Relaxed structures: Fe7Co2

Films of Fe7Co2 with (0001) faces were cut to different thicknesses. Each has the bulk's composition, and bare surfaces. Indices refer to the conventional cell of the ordered crystal (P-3m1). On the cubic axes of the simpler crystal in which Fe and Co aren't told apart, (0001) is of the type {111}. The in-plane lattice was held at the bulk's, and all atoms relaxed.

Fe7Co2 (P-3m1), spin-polarized, relaxed in r2SCAN+rVV10:
{"group": "P-3m1", "cell": {"a": 3.997, "c": 7.384}, "sites": [["Co", "2d", "1/3", "2/3", 0.2221], ["Fe", "1a", 0, 0, 0], ["Fe", "2c", 0, 0, 0.3307], ["Fe", "2d", "1/3", "2/3", 0.5507], ["Fe", "2d", "1/3", "2/3", 0.8895]]}

The (0001) surface of Fe7Co2 (P-3m1), 7.3 Å film, spin-polarized, relaxed in r2SCAN:
9
Lattice="4.011 0 0 -2.0055 3.4736 0 0 0 19.5002" pbc="T T F"
Fe 2.006 1.158 6.578
Fe 0 0 7.378
Co 0 2.316 8.031
Fe 2.006 1.158 8.926
Fe 0 0 9.75
Fe 0 2.316 10.574
Co 2.006 1.158 11.469
Fe 0 0 12.123
Fe 0 2.316 12.923

The (0001) surface of Fe7Co2 (P-3m1), 7.3 Å film, spin-polarized, relaxed in PBEsol:
9
Lattice="3.965 0 0 -1.9825 3.4337 0 0 0 19.5002" pbc="T T F"
Fe 1.982 1.145 6.646
Fe 0 0 7.409
Co 0 2.289 8.06
Fe 1.982 1.145 8.964
Fe 0 0 9.75
Fe 0 2.289 10.536
Co 1.982 1.145 11.44
Fe 0 0 12.091
Fe 0 2.289 12.854

The (0001) surface of Fe7Co2 (P-3m1), 7.3 Å film, spin-polarized, relaxed in r2SCAN+rVV10:
9
Lattice="3.9973 0 0 -1.9986 3.4617 0 0 0 19.5002" pbc="T T F"
Fe 1.999 1.154 6.578
Fe 0 0 7.382
Co 0 2.308 8.037
Fe 1.999 1.154 8.928
Fe 0 0 9.75
Fe 0 2.308 10.572
Co 1.999 1.154 11.463
Fe 0 0 12.119
Fe 0 2.308 12.922

The (0001) surface of Fe7Co2 (P-3m1), 14.6 Å film, spin-polarized, relaxed in r2SCAN:
18
Lattice="4.011 0 0 -2.0055 3.4736 0 0 0 26.7804" pbc="T T F"
Fe 2.006 1.158 6.522
Fe 0 0 7.34
Co 0 2.316 7.982
Fe 2.006 1.158 8.864
Fe 0 0 9.698
Fe 0 2.316 10.506
Co 2.006 1.158 11.33
Fe 0 0 12.143
Fe 0 2.316 13.012
Fe 2.006 1.158 13.769
Fe 0 0 14.638
Co 0 2.316 15.45
Fe 2.006 1.158 16.274
Fe 0 0 17.083
Fe 0 2.316 17.917
Co 2.006 1.158 18.799
Fe 0 0 19.44
Fe 0 2.316 20.258

The (0001) surface of Fe7Co2 (P-3m1), 14.6 Å film, spin-polarized, relaxed in PBEsol:
18
Lattice="3.965 0 0 -1.9825 3.4337 0 0 0 26.7804" pbc="T T F"
Fe 1.982 1.145 6.632
Fe 0 0 7.419
Co 0 2.289 8.053
Fe 1.982 1.145 8.949
Fe 0 0 9.756
Fe 0 2.289 10.542
Co 1.982 1.145 11.362
Fe 0 0 12.181
Fe 0 2.289 12.997
Fe 1.982 1.145 13.783
Fe 0 0 14.6
Co 0 2.289 15.418
Fe 1.982 1.145 16.239
Fe 0 0 17.025
Fe 0 2.289 17.831
Co 1.982 1.145 18.728
Fe 0 0 19.362
Fe 0 2.289 20.149

The (0001) surface of Fe7Co2 (P-3m1), 14.6 Å film, spin-polarized, relaxed in r2SCAN+rVV10:
18
Lattice="3.9973 0 0 -1.9986 3.4617 0 0 0 26.7804" pbc="T T F"
Fe 1.999 1.154 6.533
Fe 0 0 7.356
Co 0 2.308 8
Fe 1.999 1.154 8.878
Fe 0 0 9.71
Fe 0 2.308 10.516
Co 1.999 1.154 11.337
Fe 0 0 12.147
Fe 0 2.308 13.012
Fe 1.999 1.154 13.769
Fe 0 0 14.633
Co 0 2.308 15.443
Fe 1.999 1.154 16.265
Fe 0 0 17.07
Fe 0 2.308 17.902
Co 1.999 1.154 18.78
Fe 0 0 19.424
Fe 0 2.308 20.247

The (0001) surface of Fe7Co2 (P-3m1), 21.8 Å film, spin-polarized, relaxed in r2SCAN:
27
Lattice="4.011 0 0 -2.0055 3.4736 0 0 0 34.0607" pbc="T T F"
Fe 2.006 1.158 6.446
Fe 0 0 7.266
Co 0 2.316 7.909
Fe 2.006 1.158 8.797
Fe 0 0 9.627
Fe 0 2.316 10.442
Co 2.006 1.158 11.261
Fe 0 0 12.079
Fe 0 2.316 12.943
Fe 2.006 1.158 13.697
Fe 0 0 14.582
Co 0 2.316 15.382
Fe 2.006 1.158 16.212
Fe 0 0 17.03
Fe 0 2.316 17.849
Co 2.006 1.158 18.678
Fe 0 0 19.478
Fe 0 2.316 20.364
Fe 2.006 1.158 21.118
Fe 0 0 21.982
Co 0 2.316 22.799
Fe 2.006 1.158 23.619
Fe 0 0 24.434
Fe 0 2.316 25.264
Co 2.006 1.158 26.152
Fe 0 0 26.795
Fe 0 2.316 27.615

The (0001) surface of Fe7Co2 (P-3m1), 21.8 Å film, spin-polarized, relaxed in PBEsol:
27
Lattice="3.965 0 0 -1.9825 3.4337 0 0 0 34.0607" pbc="T T F"
Fe 1.982 1.145 6.63
Fe 0 0 7.418
Co 0 2.289 8.051
Fe 1.982 1.145 8.946
Fe 0 0 9.755
Fe 0 2.289 10.54
Co 1.982 1.145 11.361
Fe 0 0 12.175
Fe 0 2.289 12.997
Fe 1.982 1.145 13.779
Fe 0 0 14.607
Co 0 2.289 15.414
Fe 1.982 1.145 16.226
Fe 0 0 17.03
Fe 0 2.289 17.834
Co 1.982 1.145 18.647
Fe 0 0 19.454
Fe 0 2.289 20.281
Fe 1.982 1.145 21.063
Fe 0 0 21.885
Co 0 2.289 22.699
Fe 1.982 1.145 23.521
Fe 0 0 24.305
Fe 0 2.289 25.114
Co 1.982 1.145 26.01
Fe 0 0 26.643
Fe 0 2.289 27.431

The (0001) surface of Fe7Co2 (P-3m1), 21.8 Å film, spin-polarized, relaxed in r2SCAN+rVV10:
27
Lattice="3.9973 0 0 -1.9986 3.4617 0 0 0 34.0607" pbc="T T F"
Fe 1.999 1.154 6.469
Fe 0 0 7.293
Co 0 2.308 7.938
Fe 1.999 1.154 8.823
Fe 0 0 9.65
Fe 0 2.308 10.464
Co 1.999 1.154 11.28
Fe 0 0 12.095
Fe 0 2.308 12.955
Fe 1.999 1.154 13.709
Fe 0 0 14.59
Co 0 2.308 15.388
Fe 1.999 1.154 16.215
Fe 0 0 17.03
Fe 0 2.308 17.846
Co 1.999 1.154 18.673
Fe 0 0 19.471
Fe 0 2.308 20.352
Fe 1.999 1.154 21.105
Fe 0 0 21.966
Co 0 2.308 22.78
Fe 1.999 1.154 23.597
Fe 0 0 24.41
Fe 0 2.308 25.238
Co 1.999 1.154 26.123
Fe 0 0 26.768
Fe 0 2.308 27.592
